Relaxed structures from a DFT study of In on Mg's site in MgAl2O4 (Fd-3m)

They can include metastable forms and reference structures, such as a clean host or a free molecule. Learned potentials proposed many of the starting structures, and made any amorphous part.

A periodic cell (Al24InMg11O48, net moment 1 μB), relaxed in HSE06:
84
Lattice="-8.0847 -4.0424 4.0424 -4.0424 4.0424 8.0847 -4.0424 8.0847 -4.0424" pbc="T T T"
Al -4.055 6.028 -2.007
O -5.978 6.149 -1.896
O -9.902 3.848 -0.206
O -4.163 6.147 -0.085
O -5.977 7.956 -0.086
Al -2.057 2.036 -0.019
Al -8.04 4.021 -0.019
Al -6.064 6.055 0.005
O -3.942 1.908 0.109
O -6.16 4.142 0.114
O -7.969 5.94 0.118
Mg -7.051 1.009 1.001
In -11.111 5.05 1.006
Mg -7.076 9.101 1.002
O -3.947 0.103 1.913
O -10.219 1.913 1.899
O -2.139 1.904 1.906
O -7.962 4.15 1.907
O -6.162 5.944 1.918
Al -2.062 -0.02 2.039
Al -4.044 2.018 2.022
Al -6.057 4.035 2.024
Al -8.042 6.076 2.037
O -8.2 -0.084 2.101
O -5.948 2.13 2.132
O -4.15 3.925 2.131
O -8.166 8 2.143
O -12.323 3.847 2.215
O -9.905 6.259 2.212
Mg -5.061 -1.027 3.044
Mg -9.101 3.038 3.017
Mg -5.049 7.075 3.029
O -8.275 -1.824 3.842
O -10.017 -0.084 3.918
O -4.151 2.132 3.927
O -5.945 3.93 3.929
Al -8.096 0.043 4.022
Al -6.057 2.027 4.039
Al -4.036 4.037 4.033
O -8.165 6.185 3.953
O -9.975 8 3.952
Al -8.075 8.091 4.043
O -7.97 1.928 4.148
Al -12.137 4.021 4.078
O -12 5.94 4.149
Al -10.081 6.076 4.075
O -6.166 8.193 4.146
O -6.172 0.121 4.154
O -10.21 4.15 4.156
O -7.963 9.998 4.155
Mg -7.068 5.04 5.049
Mg -11.116 9.101 5.042
Mg -11.116 1.009 5.067
O -7.964 0.122 5.946
O -3.92 4.154 5.937
O -6.164 1.929 5.954
O -12.003 4.142 5.957
O -10.2 5.944 5.956
O -7.971 8.194 5.951
Al -6.04 0.042 6.078
Al -8.078 2.027 6.061
Al -10.094 4.035 6.061
O -14.013 6.149 6.14
Al -12.112 6.055 6.054
O -5.971 6.186 6.146
O -12.203 7.956 6.141
O -9.986 2.13 6.17
O -8.188 3.93 6.173
Mg -9.074 -1.027 7.056
Mg -5.035 3.047 7.082
Mg -9.089 7.075 7.068
O -8.19 2.132 7.967
O -9.986 3.924 7.968
O -12.203 6.147 7.954
Al -10.095 2.018 8.073
Al -8.085 4.037 8.081
Al -14.125 6.028 8.063
O -10.204 0.103 8.17
O -12.009 1.908 8.176
O -6.181 4.155 8.198
O -10.212 1.904 9.979
Al -10.079 -0.02 10.056
Al -12.136 2.036 10.061
Al -14.147 4.05 10.098

A periodic cell (Al24InMg11O48, charge -1), relaxed in HSE06:
84
Lattice="-8.0847 -4.0424 4.0424 -4.0424 4.0424 8.0847 -4.0424 8.0847 -4.0424" pbc="T T T"
Al -4.067 6.035 -2
Al -6.111 8.051 -1.987
O -6.009 6.125 -1.88
O -9.85 3.796 -0.26
O -4.182 6.123 -0.056
O -6.008 7.944 -0.057
Al -2.058 2.046 -0.024
Al -8.046 4.012 -0.026
Al -6.073 6.05 0.014
O -3.952 1.906 0.111
O -6.165 4.132 0.121
O -7.964 5.933 0.126
Mg -7.039 1.01 0.998
In -11.118 5.047 1.004
Mg -7.087 9.108 0.999
O -3.965 0.093 1.924
O -10.226 1.904 1.897
O -2.165 1.901 1.91
O -7.951 4.145 1.912
O -6.169 5.939 1.93
Al -4.053 2.013 2.025
Al -6.064 4.035 2.025
Al -8.052 6.081 2.046
Al -10.076 8.129 2.047
O -8.211 -0.058 2.073
O -5.95 2.131 2.135
O -4.157 3.921 2.135
O -8.15 8.024 2.153
O -12.383 3.796 2.272
O -9.86 6.313 2.262
Mg -9.127 3.054 2.995
Mg -5.059 7.08 3.03
Mg -5.09 -1.054 3.073
O -8.333 -1.765 3.789
O -10.048 -0.057 3.911
O -4.158 2.134 3.926
O -5.946 3.93 3.93
Al -8.11 0.046 4.012
Al -6.063 2.033 4.044
Al -4.034 4.035 4.029
O -8.147 6.195 3.975
O -9.97 8.023 3.974
Al -8.076 8.098 4.046
O -7.979 1.941 4.144
Al -12.149 4.01 4.077
Al -10.076 6.081 4.07
O -6.168 8.201 4.144
O -6.177 0.145 4.155
O -10.211 4.145 4.171
O -11.997 5.932 4.159
O -7.966 9.992 4.157
Mg -7.075 5.031 5.047
Mg -11.124 9.108 5.036
Mg -11.125 1.01 5.083
O -7.967 0.145 5.945
O -3.92 4.153 5.915
O -6.161 1.944 5.961
O -12.002 4.132 5.957
O -10.193 5.939 5.953
Al -14.111 8.053 6.012
O -7.978 8.202 5.955
Al -8.078 2.033 6.06
Al -10.097 4.035 6.059
Al -12.109 6.05 6.05
O -14.003 6.126 6.114
O -6 6.193 6.122
O -12.181 7.943 6.115
Al -6.071 8.097 6.052
O -9.987 2.13 6.172
O -8.193 3.929 6.175
Mg -9.049 -1.054 7.032
Mg -5.016 3.074 7.108
Mg -9.093 7.08 7.064
O -12.178 6.124 7.941
O -8.196 2.134 7.965
O -9.988 3.921 7.965
Al -10.096 2.012 8.068
Al -8.093 4.034 8.087
Al -14.123 6.034 8.055
O -10.197 0.093 8.157
O -12.011 1.907 8.171
O -6.208 4.155 8.203
O -10.212 1.902 9.957
Al -12.146 2.046 10.064

A periodic cell (Al24InMg11O48, charge +1), relaxed in DD-RSH-CAM:
84
Lattice="-8.0847 -4.0424 4.0424 -4.0424 4.0424 8.0847 -4.0424 8.0847 -4.0424" pbc="T T T"
Al -4.05 6.02 -2.015
O -5.952 6.173 -1.906
O -9.961 3.898 -0.147
O -4.158 6.174 -0.115
O -5.953 7.965 -0.114
Al -2.064 2.028 -0.012
Al -8.04 4.031 -0.011
Al -6.062 6.061 -0.002
O -3.934 1.904 0.112
O -6.169 4.154 0.113
O -7.979 5.943 0.116
Mg -7.068 1.009 1.005
In -11.115 5.053 1.007
Mg -7.074 9.095 1.006
O -3.933 0.116 1.9
O -10.223 1.916 1.899
O -2.125 1.901 1.899
O -7.978 4.16 1.9
O -6.168 5.946 1.904
Al -2.063 -0.009 2.026
Al -4.045 2.024 2.021
Al -6.057 4.036 2.023
Al -8.04 6.07 2.028
O -8.201 -0.111 2.128
O -5.95 2.134 2.134
O -4.154 3.924 2.132
O -8.194 7.973 2.137
O -12.269 3.898 2.161
O -9.96 6.205 2.162
Mg -5.045 -1.003 3.019
Mg -9.085 3.024 3.038
Mg -5.049 7.07 3.029
O -8.227 -1.879 3.895
O -9.994 -0.111 3.921
O -4.155 2.133 3.926
O -5.947 3.928 3.925
O -8.195 6.179 3.928
O -9.986 7.973 3.929
Al -8.091 0.041 4.031
Al -6.058 2.023 4.035
Al -4.045 4.038 4.035
Al -8.083 8.083 4.04
Al -12.134 4.031 4.083
O -10.222 4.16 4.145
O -12.006 5.943 4.143
Al -10.095 6.07 4.083
O -6.18 0.102 4.158
O -7.965 1.911 4.157
O -6.176 8.19 4.153
O -7.964 10.001 4.158
Mg -11.116 9.095 5.048
Mg -11.117 1.009 5.055
Mg -7.072 5.048 5.05
O -7.965 0.102 5.942
O -6.179 1.911 5.943
O -7.969 8.19 5.946
O -12.01 4.154 5.954
O -3.923 4.159 5.955
O -10.219 5.946 5.954
Al -6.054 0.041 6.069
Al -8.087 2.023 6.064
Al -10.1 4.036 6.065
Al -12.124 6.061 6.061
Al -6.062 8.084 6.06
O -9.988 2.134 6.172
O -8.197 3.928 6.175
O -14.028 6.173 6.17
O -5.95 6.18 6.172
O -12.236 7.965 6.17
Mg -9.103 -1.003 7.077
Mg -5.06 3.025 7.062
Mg -9.093 7.07 7.074
O -8.197 2.133 7.967
O -9.99 3.923 7.969
O -12.237 6.174 7.965
Al -10.102 2.024 8.077
Al -8.088 4.038 8.077
Al -14.137 6.02 8.073
O -10.222 0.116 8.19
O -12.01 1.904 8.188
O -6.167 4.16 8.2
O -10.223 1.901 9.998
Al -10.096 -0.009 10.06
Al -12.134 2.029 10.059

A periodic cell (Al24InMg11O48, net moment 1 μB), relaxed in DD-RSH-CAM:
84
Lattice="-8.0847 -4.0424 4.0424 -4.0424 4.0424 8.0847 -4.0424 8.0847 -4.0424" pbc="T T T"
Al -4.055 6.029 -2.007
O -5.975 6.152 -1.892
O -9.9 3.845 -0.207
O -4.168 6.15 -0.087
O -5.974 7.953 -0.089
Al -2.056 2.037 -0.019
Al -8.041 4.02 -0.02
Al -6.064 6.055 0.006
O -3.936 1.905 0.112
O -6.166 4.145 0.118
O -7.966 5.937 0.121
Mg -7.052 1.009 1
In -11.111 5.05 1.006
Mg -7.075 9.1 1.003
O -3.941 0.108 1.908
O -10.222 1.91 1.896
O -2.142 1.901 1.902
O -7.959 4.153 1.905
O -6.167 5.941 1.915
Al -2.06 -0.02 2.039
Al -4.043 2.019 2.022
Al -6.058 4.035 2.024
Al -8.043 6.076 2.038
O -8.204 -0.087 2.104
O -5.943 2.133 2.135
O -4.153 3.922 2.136
O -8.169 7.997 2.147
O -12.325 3.845 2.218
O -9.903 6.261 2.215
Mg -5.058 -1.025 3.042
Mg -9.099 3.036 3.019
Mg -5.05 7.076 3.029
O -8.278 -1.822 3.84
O -10.013 -0.087 3.913
O -4.154 2.135 3.924
O -5.942 3.925 3.926
O -9.971 7.996 3.948
Al -8.096 0.041 4.022
Al -6.056 2.025 4.039
Al -4.037 4.037 4.034
O -8.168 6.19 3.95
Al -8.075 8.092 4.043
Al -12.137 4.02 4.077
Al -10.08 6.076 4.075
O -6.17 8.199 4.149
O -6.174 0.124 4.157
O -7.966 1.921 4.152
O -10.213 4.153 4.159
O -11.996 5.937 4.152
O -7.959 9.995 4.158
Mg -7.069 5.042 5.049
Mg -11.115 9.1 5.043
Mg -11.117 1.009 5.066
O -7.961 0.124 5.943
O -6.168 1.922 5.95
O -3.917 4.158 5.934
O -7.968 8.199 5.948
O -12 4.145 5.952
O -10.203 5.941 5.951
Al -6.039 0.04 6.078
Al -8.079 2.026 6.061
Al -10.094 4.035 6.06
Al -12.112 6.055 6.053
O -14.01 6.152 6.143
O -5.969 6.191 6.149
O -12.207 7.952 6.144
O -9.983 2.133 6.174
O -8.191 3.926 6.175
Mg -9.076 -1.025 7.059
Mg -5.037 3.045 7.081
Mg -9.089 7.076 7.068
O -12.205 6.15 7.949
O -8.194 2.135 7.964
O -9.982 3.922 7.964
Al -10.096 2.019 8.074
Al -8.084 4.037 8.081
Al -14.125 6.029 8.062
O -10.209 0.108 8.177
O -12.006 1.905 8.181
O -6.184 4.158 8.2
O -10.215 1.901 9.976
Al -10.079 -0.02 10.058
Al -12.137 2.037 10.062
Al -14.148 4.051 10.097

A periodic cell (Al24InMg11O48, charge -1), relaxed in DD-RSH-CAM:
84
Lattice="-8.0847 -4.0424 4.0424 -4.0424 4.0424 8.0847 -4.0424 8.0847 -4.0424" pbc="T T T"
Al -4.07 6.033 -1.998
Al -6.113 8.051 -1.986
O -6.009 6.128 -1.875
O -9.841 3.787 -0.269
O -4.191 6.124 -0.055
O -6.008 7.938 -0.06
Al -2.061 2.048 -0.027
Al -8.044 4.008 -0.028
Al -6.078 6.048 0.015
O -3.949 1.906 0.113
O -6.17 4.133 0.125
O -7.965 5.928 0.13
Mg -7.042 1.01 0.996
In -11.119 5.048 1.004
Mg -7.084 9.105 1.001
O -3.96 0.099 1.918
O -10.229 1.907 1.893
O -2.165 1.901 1.907
O -7.95 4.146 1.911
O -6.174 5.934 1.929
Al -4.049 2.014 2.026
Al -6.067 4.033 2.027
Al -8.051 6.082 2.05
Al -10.074 8.129 2.049
O -8.217 -0.058 2.075
O -5.944 2.132 2.137
O -4.162 3.92 2.142
O -8.151 8.023 2.158
O -12.392 3.787 2.282
O -9.851 6.32 2.271
Mg -9.124 3.051 2.998
Mg -5.06 7.081 3.029
Mg -5.084 -1.051 3.069
O -8.343 -1.754 3.779
O -10.047 -0.058 3.906
O -4.161 2.137 3.924
O -5.946 3.922 3.928
Al -8.111 0.049 4.011
Al -6.062 2.028 4.044
Al -4.037 4.035 4.034
O -8.148 6.202 3.975
O -9.965 8.023 3.971
Al -8.075 8.103 4.047
O -7.975 1.934 4.148
Al -12.15 4.007 4.079
Al -10.073 6.083 4.072
O -6.171 8.207 4.146
O -6.178 0.143 4.157
O -10.212 4.146 4.172
O -11.992 5.928 4.158
O -7.962 9.993 4.16
Mg -7.074 5.035 5.048
Mg -11.121 9.105 5.038
Mg -11.126 1.01 5.08
O -7.965 0.143 5.944
O -3.919 4.157 5.915
O -10.194 5.934 5.949
O -6.165 1.937 5.957
O -11.998 4.133 5.953
Al -12.108 6.048 6.044
Al -14.109 8.051 6.01
Al -6.073 8.105 6.049
O -7.977 8.207 5.952
Al -8.078 2.028 6.06
Al -10.096 4.033 6.055
O -13.998 6.128 6.114
O -5.999 6.204 6.123
O -12.182 7.938 6.115
O -9.985 2.132 6.179
O -8.194 3.922 6.177
Mg -9.053 -1.051 7.038
Mg -5.018 3.069 7.104
Mg -9.093 7.081 7.063
O -12.177 6.124 7.932
O -8.199 2.137 7.962
O -9.981 3.92 7.96
Al -10.096 2.014 8.073
Al -8.088 4.035 8.086
Al -14.12 6.033 8.052
O -10.204 0.1 8.163
O -12.009 1.906 8.173
O -6.207 4.157 8.203
O -10.215 1.901 9.957
Al -12.149 2.049 10.061
